TiTaNiSi3 (Amm2)

This crystal was derived from TiNbNiSi3 (Amm2; itself made from TiSi2 by substitution) by replacing Nb by Ta.

The geometry is from r2SCAN (VASP, 500 eV cutoff) under symmetry constraints. Values from PBEsol (VASP), the machine-learned potential MACE-MPA-0 and BEEF-vdW (VASP) follow a separate relaxation.

Computing times, on virtual CPUs of a shared Intel Xeon server
Method | k-points | One run
r2SCAN (VASP) | 11×11×11 | 3.4 min on 8 CPUs
PBEsol (VASP) | 11×11×11 | 2.5 min on 2 CPUs
BEEF-vdW (VASP) | 11×11×11 | 3.2 min on 2 CPUs
MACE-MPA-0 | n/a | under 1 s on 1 CPU
One run is the wall time to compute the 6-atom cell from scratch, at fixed geometry with those k-points, plus any analysis of its bands, orbitals and charges, which differs between methods.

A machine-learned potential finds that this structure, once disturbed, distorts and gains at least 22 meV per atom. The properties listed below are for a state with no moment on Ni. BEEF-vdW is a GGA with nonlocal correlation for dispersion forces, fitted with surface chemistry in mind. The density of states is a broadened average over interpolated bands, and can be 20% or more from the value at the Fermi level itself.

Property | Method and value
Formation energy (eV/atom) | r2SCAN gives −0.398, PBEsol gives −0.500, MACE-MPA-0 gives −0.442, BEEF-vdW gives −0.401
Volume per atom (Å³) | r2SCAN gives 13.96, PBEsol gives 13.78, MACE-MPA-0 gives 14.27, BEEF-vdW gives 14.16
Bulk modulus (GPa) | MACE-MPA-0 gives 168
Density of states at E_F (states/eV per atom) | r2SCAN gives 0.54, PBEsol gives 0.59, BEEF-vdW gives 0.61

It has no band gap in r2SCAN, and the states at the Fermi level are mainly Ni d, Ti d and Ta d.

At 0 K, MACE-MPA-0 finds no imaginary vibration in a supercell of 24 atoms.

data_TiTaNiSi3
_symmetry_space_group_name_H-M 'Amm2'
_symmetry_Int_Tables_number 38
_cell_length_a 3.534
_cell_length_b 3.55
_cell_length_c 13.353
_cell_angle_alpha 90
_cell_angle_beta 90
_cell_angle_gamma 90
loop_
_atom_site_label
_atom_site_fract_x
_atom_site_fract_y
_atom_site_fract_z
Si1 0.5 0 0.5552
Si2 0 0 0.4114
Si3 0.5 0 0.2514
Ti1 0.5 0 0.9089
Ni1 0 0 0.7701
Ta1 0 0 0.1031